Relaxed structures: TiWO5

In TiWO5, every Ti atom was replaced by V, Sn or Hf. Each began in the structure of TiWO5, and the atoms and the lattice relaxed within its symmetry.

VWO5 (Amm2), spin-polarized, unstable to distortion according to a learned potential, relaxed in LDA (VASP):
{"group": "Amm2", "cell": {"a": 3.703, "b": 3.736, "c": 12.309}, "sites": [["O", "2a", 0, 0, 0.0004], ["O", "2a", 0, 0, 0.3148], ["O", "2a", 0, 0, 0.6806], ["O", "2b", 0.5, 0, 0.1508], ["O", "2b", 0.5, 0, 0.8508], ["V", "2a", 0, 0, 0.8537], ["W", "2a", 0, 0, 0.1488]]}

SnWO5 (Amm2), unstable to distortion according to a learned potential, relaxed in LDA (VASP):
{"group": "Amm2", "cell": {"a": 3.803, "b": 3.788, "c": 13.372}, "sites": [["O", "2a", 0, 0, 0.1686], ["O", "2a", 0, 0, 0.512], ["O", "2a", 0, 0, 0.7978], ["O", "2b", 0.5, 0, 0.3686], ["O", "2b", 0.5, 0, 0.6506], ["Sn", "2a", 0, 0, 0.3567], ["W", "2a", 0, 0, 0.6456]]}

HfWO5 (Amm2), unstable to distortion according to a learned potential, relaxed in LDA (VASP):
{"group": "Amm2", "cell": {"a": 3.822, "b": 3.82, "c": 13.198}, "sites": [["Hf", "2a", 0, 0, 0.1496], ["O", "2a", 0, 0, 0.329], ["O", "2a", 0, 0, 0.7026], ["O", "2a", 0, 0, 0.9898], ["O", "2b", 0.5, 0, 0.1239], ["O", "2b", 0.5, 0, 0.8497], ["W", "2a", 0, 0, 0.8555]]}

SnWO5 (Amm2), held on the lattice of TiWO5, relaxed in LDA (VASP):
{"group": "Amm2", "cell": {"a": 3.742, "b": 3.78, "c": 12.554}, "sites": [["O", "2a", 0, 0, 0.0115], ["O", "2a", 0, 0, 0.3082], ["O", "2a", 0, 0, 0.671], ["O", "2b", 0.5, 0, 0.1555], ["O", "2b", 0.5, 0, 0.8439], ["Sn", "2a", 0, 0, 0.8573], ["W", "2a", 0, 0, 0.1526]]}
